Relaxed structures from a DFT study of interstitial N in PbTiO3 (P4mm)

They can include metastable forms and reference structures, such as a clean host or a free molecule. Learned potentials proposed many of the starting structures, and made any amorphous part.

A periodic cell (NO36Pb12Ti12, charge -3), relaxed in r2SCAN:
61
Lattice="7.6846 -3.8423 4.4826 3.8423 7.6846 -4.4826 -3.8423 7.6846 4.4826" pbc="T T T"
O 3.856 5.787 -2.825
Ti 5.762 5.767 -2.354
Ti 2.269 9.582 -2.277
N 3.854 9.483 -1.215
O 2.08 1.948 -0.684
O 1.957 5.741 -0.64
O 5.765 5.777 -0.594
O 1.532 9.598 -0.498
Pb 0.083 7.753 0.046
Pb 0.07 11.414 -0.004
Pb 7.732 3.937 0.133
Pb 3.849 7.617 0.119
Pb 7.703 7.652 0.1
Pb 3.822 11.435 0.085
Pb 3.785 3.772 0.175
O 0.003 1.934 0.948
O 5.808 0.004 1.637
O 3.903 1.91 1.63
O 1.857 0.025 1.662
O 7.719 1.916 1.662
O 1.843 3.801 1.731
O 5.785 3.823 1.714
O 9.66 3.864 1.656
O 0.031 5.737 1.702
O 7.625 5.732 1.675
O 0.021 9.582 1.684
O 3.841 9.592 1.748
O 1.905 11.524 1.726
O 1.919 7.648 1.754
O 5.743 7.658 1.756
O 3.827 5.62 1.888
Ti 5.739 1.913 2.102
Ti 9.651 1.914 2.077
Ti 1.927 9.596 2.149
Ti 5.776 9.577 2.125
Ti 1.601 1.883 2.233
Ti 1.933 5.728 2.235
Ti 5.815 5.735 2.195
O 5.643 -1.973 3.772
O 5.693 1.879 3.881
O -1.867 5.753 3.92
O 1.915 9.592 3.909
O 5.743 9.629 3.887
O 2.361 1.897 3.991
O 1.903 5.739 3.992
O 5.902 5.75 3.972
Pb 7.698 0.088 4.439
Pb 3.837 3.664 4.502
Pb 3.867 7.697 4.603
Pb -0.055 7.757 4.601
O 1.943 3.809 6.145
O 5.784 7.688 6.125
O 5.86 -0.036 6.218
O 5.783 3.808 6.201
O 3.858 5.782 6.204
O -0.033 5.851 6.199
O 3.894 1.868 6.252
Ti 1.905 5.747 6.519
Ti 5.776 5.734 6.54
Ti 5.83 1.891 6.643
Pb 3.858 3.767 8.889

A periodic cell (NO36Pb12Ti12, charge -1), relaxed in r2SCAN:
61
Lattice="7.6846 -3.8423 4.4826 3.8423 7.6846 -4.4826 -3.8423 7.6846 4.4826" pbc="T T T"
Pb 3.81 7.641 -4.432
O 3.821 5.727 -2.8
Ti 5.753 5.759 -2.385
N 5.761 8.875 -0.759
O 1.855 5.757 -0.612
O 5.77 5.861 -0.618
O 1.946 9.551 -0.582
O 1.931 1.912 -0.538
Pb 3.851 7.638 0.043
Pb 7.669 7.641 0.036
Pb -0.018 3.841 0.073
Pb 7.673 3.833 0.107
Pb 3.84 3.855 0.083
Pb 0.014 7.651 0.139
Pb -0.004 11.475 0.133
Pb 3.789 11.537 0.084
O 1.916 -0.104 1.451
O 1.903 3.886 1.49
O -0.018 1.877 1.61
O 3.858 1.903 1.582
O 3.86 9.558 1.646
O 5.757 -0.031 1.673
O 7.672 1.886 1.652
O 5.764 3.822 1.666
O 9.598 3.805 1.656
O -0.029 5.731 1.686
O 7.686 5.689 1.74
O 0.007 9.584 1.722
O 1.9 11.496 1.735
O 3.851 5.697 1.761
O 1.869 7.649 1.771
O 5.769 7.63 1.789
Ti 1.909 1.862 1.981
Ti 5.746 1.9 2.105
Ti 9.587 1.902 2.12
Ti 1.927 5.712 2.137
Ti 9.604 5.736 2.136
Ti 5.772 5.743 2.195
Ti 1.944 9.566 2.154
Ti 5.759 9.565 2.171
O 1.927 2.623 3.771
O 5.764 -1.979 3.91
O 5.73 1.923 3.867
O 1.912 5.639 3.904
O -1.968 5.69 3.893
O 1.983 9.573 3.91
O 5.747 9.556 3.928
O 5.802 5.723 3.958
Pb 0.03 7.623 4.54
Pb 3.894 3.861 4.584
Pb 3.841 7.644 4.606
O 3.818 1.887 6.132
O 5.786 -0.038 6.23
O 1.917 3.813 6.247
O 0.001 5.745 6.18
O 3.85 5.749 6.221
O 5.755 7.652 6.181
O 5.779 3.823 6.253
Ti 5.743 1.867 6.623
Ti 1.918 5.711 6.64
Ti 5.771 5.731 6.662

A periodic cell (NO36Pb12Ti12, charge +1), relaxed in r2SCAN:
61
Lattice="7.6846 -3.8423 4.4826 3.8423 7.6846 -4.4826 -3.8423 7.6846 4.4826" pbc="T T T"
O 3.831 5.763 -2.832
Ti 5.748 5.815 -2.393
N 5.764 8.898 -0.81
O 1.979 5.883 -0.604
O 5.739 5.936 -0.626
O 1.988 9.575 -0.609
O 1.95 1.937 -0.46
Pb 3.885 3.928 0.048
Pb 7.662 3.842 0.118
Pb 0.008 7.704 0.142
Pb -0.006 11.499 0.145
Pb 3.804 7.64 0.162
Pb 7.691 7.614 0.167
Pb 3.766 11.591 0.154
O 1.92 -0.084 1.376
O 1.928 3.919 1.473
O 0.008 1.919 1.596
O 3.841 1.913 1.616
O 9.601 3.854 1.642
O 5.754 -0.004 1.701
O 7.674 1.928 1.72
O 5.745 3.86 1.7
O -0.019 5.768 1.685
O 3.853 5.783 1.679
O 7.676 5.766 1.714
O 1.921 7.684 1.707
O 3.871 9.601 1.686
O 1.911 11.525 1.727
Ti 1.933 1.904 1.765
O 5.762 7.675 1.818
O 0.007 9.595 1.76
Ti 5.75 1.93 2.136
Ti 9.607 1.946 2.119
Ti 1.911 5.727 2.12
Ti 9.626 5.749 2.111
Ti 5.76 5.769 2.204
Ti -1.899 9.619 2.242
Ti 1.95 9.606 2.174
Ti 5.754 9.596 2.24
O 1.934 2.498 3.703
O 5.692 -1.874 3.946
O 5.714 1.928 3.9
O -1.922 5.634 3.884
O 1.938 5.667 3.884
O 1.989 9.593 3.927
O 5.742 5.724 3.969
O 5.735 9.582 4
Pb 7.639 0.071 4.522
Pb 0.086 7.631 4.511
Pb 7.634 11.478 4.495
Pb 3.849 7.681 4.641
Pb 3.908 3.937 4.683
O 5.767 -0.011 6.146
O 3.814 1.905 6.176
O 0 5.763 6.168
O 5.766 7.676 6.248
O 1.928 3.842 6.284
O 5.756 3.857 6.267
O 3.854 5.774 6.27
Ti 5.742 1.899 6.617
Ti 1.904 5.756 6.67

A periodic cell (NO36Pb12Ti12, charge +1, atomic moments summing to 1.6 μB), relaxed in r2SCAN:
61
Lattice="7.6846 -3.8423 4.4826 3.8423 7.6846 -4.4826 -3.8423 7.6846 4.4826" pbc="T T T"
O 3.823 5.764 -2.795
Ti 5.752 5.801 -2.391
O 1.912 5.831 -0.575
O 5.762 5.877 -0.627
O 1.953 9.589 -0.572
O 1.93 1.937 -0.441
Pb 11.441 3.764 0.038
Pb 3.938 3.951 0.034
Pb 7.674 3.851 0.121
Pb 3.752 7.62 0.128
Pb 7.753 7.594 0.129
Pb -0.006 7.703 0.147
Pb -0.011 11.496 0.147
Pb 3.748 11.585 0.127
O 1.921 -0.039 1.436
O 1.917 3.886 1.48
O 0.008 1.919 1.625
Ti 1.924 1.932 1.593
O 3.846 1.925 1.599
O 5.758 -0.01 1.692
O 7.675 1.919 1.704
O 9.607 3.845 1.681
O 5.757 3.862 1.679
O -0.027 5.761 1.692
O 3.85 5.752 1.705
O 7.69 5.752 1.733
O 1.894 7.679 1.75
O 3.863 9.598 1.69
O 1.905 11.533 1.74
O 5.766 7.686 1.754
O -0.007 9.608 1.767
Ti 5.746 1.934 2.118
Ti 9.59 1.935 2.148
Ti 1.912 5.736 2.12
Ti 9.622 5.754 2.149
Ti 5.771 5.786 2.187
Ti -1.905 9.618 2.239
Ti 1.952 9.604 2.178
Ti 5.76 9.593 2.226
N 1.936 1.259 3.668
O 1.95 2.527 3.715
O 5.734 -1.92 3.936
O 5.729 1.941 3.881
O -1.942 5.684 3.922
O 1.923 5.671 3.882
O 1.981 9.604 3.933
O 5.773 5.757 3.95
O 5.749 9.579 3.985
Pb 7.593 0.112 4.519
Pb 0.113 7.598 4.513
Pb 3.941 3.932 4.646
Pb 3.853 7.678 4.633
O 5.78 -0.004 6.193
O 3.823 1.918 6.181
O 1.926 3.832 6.249
O 0.006 5.769 6.167
O 5.758 7.67 6.249
O 5.769 3.866 6.277
O 3.864 5.769 6.259
Ti 5.733 1.907 6.651
Ti 1.917 5.736 6.661

A periodic cell (NO36Pb12Ti12, charge +3), relaxed in r2SCAN:
61
Lattice="7.6846 -3.8423 4.4826 3.8423 7.6846 -4.4826 -3.8423 7.6846 4.4826" pbc="T T T"
O 3.845 5.766 -2.852
Ti 5.768 5.804 -2.433
O 5.736 5.794 -0.661
O 1.998 5.81 -0.582
O 1.946 9.566 -0.585
O 2.022 1.957 -0.471
Pb 3.912 4.056 -0.063
Pb 7.623 3.834 0.074
Pb 0.01 7.706 0.145
Pb 3.782 7.695 0.128
Pb 0.025 11.478 0.113
Pb 3.801 11.498 0.112
Pb 7.705 7.497 0.22
Ti 1.648 1.918 1.396
O 1.935 0.03 1.522
O -0.117 1.91 1.534
O 1.924 3.828 1.556
O 5.657 0.055 1.721
O 5.656 3.809 1.708
O 9.589 3.83 1.655
O -0.018 5.756 1.687
O 3.834 5.774 1.671
O 1.911 7.679 1.729
O -0.013 9.614 1.739
O 3.848 9.596 1.74
O 1.919 11.52 1.694
O 7.697 1.909 1.757
O 7.619 5.692 1.772
O 5.761 7.673 1.755
Ti 9.642 1.939 2.132
Ti 1.908 5.711 2.11
Ti 9.532 5.719 2.147
Ti 5.879 1.947 2.179
Ti 5.697 5.757 2.226
Ti 1.924 9.603 2.201
Ti 5.74 9.579 2.24
O 3.652 1.935 2.266
O 1.906 1.922 3.492
N 3.186 1.941 3.471
O 5.618 -1.92 3.928
O 5.86 1.957 3.942
O -1.873 5.715 3.935
O 1.895 5.728 3.883
O 5.691 5.76 3.991
O 1.89 9.613 3.964
O 5.716 9.598 4.005
Pb 0.092 7.489 4.406
Pb 7.511 11.352 4.423
Pb 7.523 0.197 4.473
Pb 3.834 7.682 4.616
Pb 3.915 4.004 4.766
O -0.004 5.746 6.099
O 5.723 -0.018 6.182
O 1.922 3.832 6.24
O 5.773 7.684 6.222
O 3.821 1.936 6.304
O 5.752 3.882 6.276
O 3.83 5.827 6.304
Ti 5.724 1.906 6.657
Ti 1.868 5.769 6.657
Ti 5.798 5.808 6.672

A periodic cell (NO36Pb12Ti12, charge -2, atomic moments summing to 0.8 μB), relaxed in r2SCAN:
61
Lattice="7.6846 -3.8423 4.4826 3.8423 7.6846 -4.4826 -3.8423 7.6846 4.4826" pbc="T T T"
O 3.849 5.796 -2.815
Ti 5.764 5.771 -2.354
Ti 2.108 9.583 -2.256
N 3.85 9.475 -1.388
O 2.038 1.938 -0.651
O 1.965 5.745 -0.608
O 5.759 5.776 -0.593
O 1.565 9.602 -0.479
Pb 0.016 3.898 -0.004
Pb 0.036 11.451 0.038
Pb 7.727 3.894 0.118
Pb 3.853 7.576 0.121
Pb 7.72 7.641 0.104
Pb 0.052 7.718 0.079
Pb 3.831 11.511 0.078
Pb 3.815 3.77 0.154
O -0.007 1.923 1.067
O 5.802 0.001 1.648
O 3.894 1.903 1.645
O 3.843 9.588 1.645
O 1.902 0.018 1.669
O 7.708 1.91 1.676
O 1.887 3.795 1.726
O 5.783 3.821 1.714
O 9.621 3.851 1.666
O 0.026 5.709 1.705
O 7.659 5.731 1.687
O 1.917 7.643 1.731
O 5.756 7.655 1.736
O 0.015 9.587 1.692
O 1.911 11.529 1.706
O 3.843 5.654 1.825
Ti 5.747 1.91 2.127
Ti 9.637 1.918 2.111
Ti 1.93 9.596 2.116
Ti 5.771 9.585 2.094
Ti 1.749 1.889 2.246
Ti 1.941 5.726 2.205
Ti 5.822 5.734 2.185
O 5.674 -1.967 3.798
O 5.708 1.879 3.9
O -1.87 5.75 3.924
O 1.952 9.592 3.876
O 5.711 9.63 3.857
O 2.311 1.9 4.006
O 1.915 5.737 3.963
O 5.887 5.75 3.956
Pb 3.853 3.726 4.54
Pb 7.682 11.469 4.453
Pb -0.031 7.744 4.591
Pb 3.861 7.702 4.594
O 1.937 3.822 6.134
O 5.778 7.694 6.142
O 5.814 -0.037 6.22
O 3.885 1.889 6.244
O 5.791 3.812 6.203
O -0.021 5.816 6.181
O 3.862 5.765 6.189
Ti 1.912 5.752 6.539
Ti 5.811 1.895 6.646
Ti 5.777 5.747 6.571

A periodic cell (NO36Pb12Ti12, atomic moments summing to 0.8 μB), relaxed in r2SCAN:
61
Lattice="7.6846 -3.8423 4.4826 3.8423 7.6846 -4.4826 -3.8423 7.6846 4.4826" pbc="T T T"
O 3.824 5.728 -2.81
Ti 5.748 5.772 -2.39
N 5.764 8.905 -0.792
O 1.901 5.804 -0.608
O 5.765 5.863 -0.624
O 1.947 9.552 -0.591
O 1.933 1.904 -0.492
Pb -0.033 3.869 0.046
Pb 7.662 3.824 0.105
Pb 3.869 3.874 0.058
Pb 3.799 7.603 0.117
Pb 7.705 7.588 0.108
Pb 0.004 7.662 0.136
Pb -0.008 11.471 0.137
Pb 3.763 11.557 0.112
O 1.919 -0.106 1.416
O 1.913 3.894 1.457
O -0.004 1.882 1.607
O 3.847 1.893 1.59
O 5.752 -0.035 1.683
O 7.671 1.89 1.681
O 5.753 3.822 1.675
O 9.601 3.817 1.652
O -0.026 5.734 1.682
O 3.851 5.723 1.714
O 7.681 5.712 1.722
O 1.893 7.651 1.736
O 0.002 9.575 1.744
O 3.864 9.563 1.668
O 1.905 11.496 1.725
Ti 1.917 1.885 1.846
O 5.766 7.637 1.797
Ti 5.747 1.898 2.117
Ti 9.594 1.911 2.12
Ti 1.917 5.705 2.124
Ti 9.611 5.727 2.131
Ti 5.765 5.74 2.192
Ti 1.945 9.572 2.164
Ti 5.757 9.563 2.207
O 1.934 2.562 3.694
O 5.728 -1.951 3.922
O 5.727 1.912 3.878
O -1.948 5.647 3.89
O 1.922 5.638 3.888
O 1.984 9.57 3.917
O 5.775 5.708 3.956
O 5.742 9.555 3.965
Pb 0.051 7.61 4.52
Pb 7.648 11.46 4.514
Pb 3.914 3.89 4.631
Pb 3.842 7.646 4.621
O 5.777 -0.042 6.182
O 3.814 1.88 6.158
O 1.922 3.807 6.25
O 0.001 5.734 6.163
O 3.851 5.742 6.243
O 5.756 7.647 6.218
O 5.763 3.824 6.261
Ti 5.742 1.865 6.621
Ti 1.91 5.715 6.649
Ti 5.776 5.738 6.701

A periodic cell (NO36Pb12Ti12, charge +2, atomic moments summing to 0.8 μB), relaxed in r2SCAN:
61
Lattice="7.6846 -3.8423 4.4826 3.8423 7.6846 -4.4826 -3.8423 7.6846 4.4826" pbc="T T T"
O 3.83 5.748 -2.84
Ti 5.758 5.79 -2.426
O 5.731 5.798 -0.654
O 1.971 5.822 -0.582
O 1.941 9.574 -0.589
O 2.023 1.95 -0.436
Pb 3.888 4.037 -0.022
Pb 7.622 3.837 0.085
Pb 3.799 7.708 0.109
Pb 0.008 11.47 0.127
Pb 3.819 11.489 0.106
Pb 7.696 7.534 0.154
Pb -0.001 7.722 0.15
O 1.903 -0.01 1.506
O -0.106 1.906 1.55
Ti 1.674 1.919 1.492
O 1.892 3.867 1.524
O 5.683 0.029 1.723
O 7.68 1.911 1.733
O 5.678 3.832 1.69
O 9.595 3.826 1.655
O -0.029 5.772 1.682
O 3.829 5.782 1.67
O 1.906 7.69 1.724
O 5.766 7.684 1.717
O 3.848 9.594 1.739
O 1.918 11.512 1.704
O 7.632 5.685 1.784
O -0.015 9.619 1.752
Ti 9.618 1.933 2.134
Ti 1.898 5.731 2.106
Ti 9.527 5.732 2.141
O 3.688 1.936 2.174
Ti 5.826 1.95 2.157
Ti 5.715 5.773 2.2
Ti -1.903 9.63 2.235
Ti 1.918 9.605 2.212
Ti 5.75 9.581 2.225
O 1.879 1.931 3.476
N 3.226 1.947 3.468
O 5.647 -1.955 3.935
O 5.862 1.969 3.916
O -1.876 5.698 3.94
O 1.891 5.725 3.878
O 5.716 5.788 3.961
O 1.889 9.607 3.977
O 5.722 9.584 3.99
Pb 7.533 11.36 4.446
Pb 7.538 0.188 4.478
Pb 0.074 7.503 4.462
Pb 3.834 7.672 4.637
Pb 3.907 3.983 4.708
O -0.003 5.74 6.12
O 5.74 -0.015 6.181
O 1.923 3.825 6.221
O 5.765 7.677 6.238
O 3.829 1.933 6.287
O 5.761 3.882 6.296
O 3.84 5.831 6.349
Ti 5.724 1.904 6.663
Ti 1.889 5.753 6.668

A periodic cell (NO36Pb12Ti12, charge +2, atomic moments summing to 0.8 μB), relaxed in r2SCAN:
61
Lattice="7.6846 -3.8423 4.4826 3.8423 7.6846 -4.4826 -3.8423 7.6846 4.4826" pbc="T T T"
O 3.889 5.762 -3.063
Ti 5.744 5.773 -2.423
N 2.539 5.748 -0.879
O 5.685 5.747 -0.653
O 1.935 1.996 -0.594
O 1.937 9.531 -0.578
O 1.55 5.756 -0.187
Pb 0.146 0.125 0.002
Pb 7.547 3.965 0.028
Pb 0.146 11.423 0.001
Pb 7.681 7.689 0.13
Pb 3.855 11.526 0.112
Pb 3.905 3.746 0.18
Pb -0.134 3.751 0.156
Pb -0.129 7.759 0.158
Pb 3.927 7.758 0.187
Ti 9.646 1.93 1.435
O 7.7 1.937 1.637
O 9.624 3.828 1.635
O 1.92 0.029 1.671
O 5.761 0.007 1.695
O 0.001 1.918 1.695
O 3.852 1.931 1.721
O 5.746 3.847 1.67
O 7.66 5.743 1.709
O 3.826 5.76 1.732
O 1.926 7.67 1.749
O 5.748 7.687 1.724
O -0.003 9.603 1.677
O 3.856 9.586 1.721
O 1.924 11.501 1.655
O 1.927 3.849 1.756
O -0.021 5.755 1.826
Ti 9.596 5.707 2.142
Ti 1.926 1.935 2.186
Ti 5.815 1.908 2.157
Ti 1.896 5.755 2.242
Ti 5.728 5.757 2.178
Ti 1.913 9.595 2.152
Ti 5.781 9.626 2.165
O 5.767 -1.871 3.919
O 5.824 1.915 3.917
O 5.75 5.708 3.941
O 1.876 9.658 3.918
O 1.895 1.879 3.954
O -1.883 5.759 3.956
O 1.937 5.756 4.011
O 5.743 9.612 3.987
Pb 3.733 7.594 4.543
Pb 3.849 3.821 4.624
Pb -0.004 7.702 4.593
O 5.77 7.706 6.108
O 5.737 -0.018 6.217
O 3.817 1.904 6.231
O 1.912 3.824 6.234
O 5.737 3.85 6.218
O -0.004 5.758 6.188
O 3.832 5.771 6.184
Ti 1.9 5.773 6.634
Ti 5.756 5.822 6.607
Ti 5.788 1.919 6.686

A periodic cell (NO36Pb12Ti12, charge +2, atomic moments summing to 0.8 μB), relaxed in r2SCAN:
61
Lattice="7.6846 -3.8423 4.4826 3.8423 7.6846 -4.4826 -3.8423 7.6846 4.4826" pbc="T T T"
Pb 3.707 7.75 -4.258
O 3.811 5.737 -2.544
Ti 1.937 5.749 -2.223
Ti 5.741 5.734 -2.206
O 1.885 1.798 -0.564
O 1.886 9.696 -0.569
O 1.92 5.748 -0.467
O 5.791 5.737 -0.436
N 1.305 13.425 -0.229
Pb 0.146 3.717 0.041
Pb 0.141 7.802 0.039
Pb 7.578 7.583 0.057
Pb 3.866 3.831 0.152
Pb 7.705 3.8 0.161
Pb 3.846 7.683 0.15
Pb -0.12 11.41 0.233
Pb 3.906 11.42 0.169
O 0.03 5.749 1.532
O 0.005 1.891 1.713
O 3.868 1.887 1.747
O 1.927 3.799 1.699
O 3.847 5.747 1.732
O 7.688 5.754 1.699
O 1.92 7.706 1.713
O 5.776 7.678 1.698
O 0.007 9.596 1.731
O 1.93 -0.043 1.779
O 5.767 -0.014 1.759
O 7.676 1.894 1.758
O 5.765 3.815 1.772
O 9.595 3.837 1.767
O 3.865 9.601 1.772
O 1.921 11.522 1.786
Ti 1.897 5.758 2.102
Ti 1.933 1.881 2.183
Ti 5.79 1.919 2.175
Ti 5.765 5.766 2.158
Ti 9.587 5.82 2.15
Ti 1.952 9.609 2.229
Ti 5.835 9.584 2.165
O -1.539 5.749 3.568
O 5.814 -2.034 3.948
O 1.91 1.922 3.944
O 1.877 5.743 3.871
O 5.826 5.841 3.928
O 5.889 9.592 3.93
O 5.776 1.911 3.997
O 1.927 9.567 3.997
Pb 3.719 3.95 4.508
Pb 3.852 7.675 4.628
Pb 0.09 7.728 4.659
Ti 5.802 1.918 5.911
O 5.778 -0.007 6.081
O 3.871 1.911 6.101
O 5.775 3.828 6.083
O 1.939 3.826 6.168
O -0.007 5.734 6.239
O 3.831 5.736 6.171
O 5.751 7.656 6.244
Ti 5.744 5.683 6.639
Ti 1.9 5.732 6.665

A periodic cell (NO36Pb12Ti12, charge -1), relaxed in r2SCAN:
61
Lattice="7.6846 -3.8423 4.4826 3.8423 7.6846 -4.4826 -3.8423 7.6846 4.4826" pbc="T T T"
Pb 3.842 7.646 -4.455
O 3.856 5.788 -2.798
Ti 5.778 5.757 -2.373
O 3.833 9.554 -1.733
O 1.971 1.916 -0.614
O 5.773 5.745 -0.611
O 1.97 5.757 -0.594
O 1.594 9.594 -0.548
Pb 7.717 3.838 0.048
Pb 0.018 11.471 0.038
Pb 3.864 3.827 0.067
Pb 0.004 3.863 0.056
Pb 3.857 7.619 0.066
Pb 0.02 7.713 0.06
Pb 3.844 11.554 0.052
N 0.05 1.903 1.306
O 5.781 -0.003 1.638
O 3.882 1.907 1.585
O 7.682 5.729 1.631
O 5.786 7.671 1.644
O 3.852 9.588 1.561
O 1.979 -0.016 1.689
O 7.703 1.908 1.663
O 1.979 3.837 1.693
O 5.77 3.829 1.653
O 9.596 3.832 1.674
O 0.023 5.707 1.689
O 3.864 5.74 1.692
O 1.922 7.661 1.655
O 0.005 9.599 1.682
O 1.927 11.521 1.653
Ti 1.964 1.904 2.108
Ti 5.781 1.913 2.092
Ti 9.634 1.913 2.128
Ti 1.942 5.747 2.134
Ti 5.797 5.753 2.102
Ti 9.586 5.756 2.138
Ti 1.937 9.595 2.068
Ti 5.768 9.598 2.06
O 5.753 -1.981 3.821
O 1.986 9.591 3.829
O 5.695 9.613 3.818
O 2.28 1.911 3.914
O 5.702 1.905 3.851
O -1.858 5.747 3.908
O 1.936 5.765 3.895
O 5.861 5.777 3.864
Pb 3.848 0.031 4.511
Pb 3.854 3.765 4.516
Pb 0.02 7.677 4.539
Pb 3.876 7.68 4.562
O 1.945 3.829 6.099
O 0.017 5.754 6.141
O 5.769 -0.019 6.196
O 3.879 1.907 6.188
O 5.794 3.824 6.183
O 3.87 5.766 6.155
O 5.777 7.689 6.153
Ti 5.792 1.909 6.63
Ti 1.944 5.748 6.558
Ti 5.772 5.745 6.6

A periodic cell (NO69Pb23Ti23, charge -3), relaxed in r2SCAN:
116
Lattice="-11.5269 3.8423 0 0 -11.5269 4.4826 -3.8423 7.6846 8.9651" pbc="T T T"
O -3.9 1.913 1.643
O -3.829 -1.894 1.702
O -9.591 0.012 1.652
O -5.797 0.001 1.688
O -1.852 0.025 1.7
O -11.521 1.896 1.671
O -7.697 1.944 1.678
O -9.666 3.87 1.685
Ti -9.586 -1.899 2.093
Ti -5.754 -1.909 2.131
Ti -1.901 -1.902 2.13
Ti -9.604 1.94 2.125
Ti -5.733 1.924 2.139
Ti -1.592 1.912 2.233
N -11.523 5.71 3.267
O -9.454 -5.753 3.749
O -5.776 -5.755 3.843
O -1.938 -5.735 3.859
O -9.576 -1.896 3.854
O -5.781 -1.933 3.881
O -1.917 -1.941 3.886
O -9.598 1.906 3.883
O -5.685 1.9 3.913
O -2.338 1.932 4.001
O -9.18 5.75 3.983
Pb -11.526 -3.772 4.406
Pb -3.805 0.085 4.537
Pb -3.816 3.736 4.524
Pb -7.705 3.914 4.537
Pb -3.81 -7.754 4.627
Pb -7.716 -7.605 4.616
Pb -7.724 -3.92 4.618
Pb -3.844 -3.848 4.6
Pb -11.532 0.023 4.626
Pb -7.672 -0.011 4.607
Pb -11.524 3.838 4.61
O -11.527 -5.749 5.436
O -7.624 -5.754 6.104
O -11.53 -1.88 6.144
O -5.764 -7.688 6.186
O -1.844 -7.712 6.189
O -3.828 -5.794 6.165
O -9.682 -3.866 6.185
O -1.954 -3.856 6.165
O -5.732 -3.842 6.173
O -7.692 -1.959 6.186
O -3.841 -1.944 6.203
O -9.57 -0.017 6.156
O -5.785 -0.01 6.193
O -7.686 1.891 6.193
O -3.872 1.902 6.244
O -13.46 3.818 6.23
O -9.589 3.827 6.21
O -5.761 3.836 6.21
O -11.528 5.758 6.236
O -7.656 5.754 6.229
O -13.471 7.686 6.196
O -11.53 1.804 6.341
Ti -5.79 -5.769 6.61
Ti -1.921 -5.789 6.617
Ti -9.612 -1.943 6.616
Ti -5.745 -1.917 6.626
Ti -5.785 1.929 6.641
Ti -5.752 5.743 6.631
Ti -13.459 5.759 6.621
Ti -9.585 5.77 6.614
Ti -9.927 -5.774 6.71
Ti -1.934 -1.934 6.673
Ti -9.594 1.916 6.651
O -5.842 -5.756 8.382
O -13.458 -1.921 8.375
O -9.624 -1.909 8.37
O -5.732 -1.902 8.387
O -13.493 1.905 8.435
O -9.549 1.915 8.408
O -5.787 1.936 8.406
O -13.454 5.782 8.385
O -9.598 5.768 8.375
O -5.757 5.75 8.398
O -13.446 9.599 8.377
Pb -7.727 -3.958 8.969
Pb -7.69 -0.006 9.036
Pb -3.855 0.014 9.047
Pb -11.501 3.88 9.027
Pb -7.676 3.896 9.048
Pb -3.834 3.853 9.05
Pb -11.535 -3.899 9.069
Pb -3.868 -3.887 9.068
Pb -11.513 -0.033 9.053
Pb -11.501 7.731 9.053
Pb -7.633 7.778 9.096
O -11.498 1.93 10.537
O -5.76 -3.858 10.634
O -7.708 -1.889 10.583
O -3.848 -1.903 10.642
O -13.458 -0.003 10.599
O -9.587 0.013 10.616
O -5.765 0.024 10.608
O -7.682 1.946 10.616
O -3.839 1.94 10.635
O -13.437 3.868 10.588
O -9.6 3.862 10.612
O -5.765 3.858 10.625
O -11.518 5.767 10.603
O -3.838 -5.734 10.683
O -9.589 -3.84 10.66
O -11.523 -1.842 10.741
Ti -5.813 -1.934 10.999
Ti -13.428 1.925 10.977
Ti -13.438 -1.928 11.096
Ti -9.602 -1.921 11.085
Ti -9.596 1.928 11.051
Ti -5.776 1.942 11.064
O -5.921 -1.932 12.739
O -9.561 -1.929 12.845
Pb -3.841 -3.896 13.37
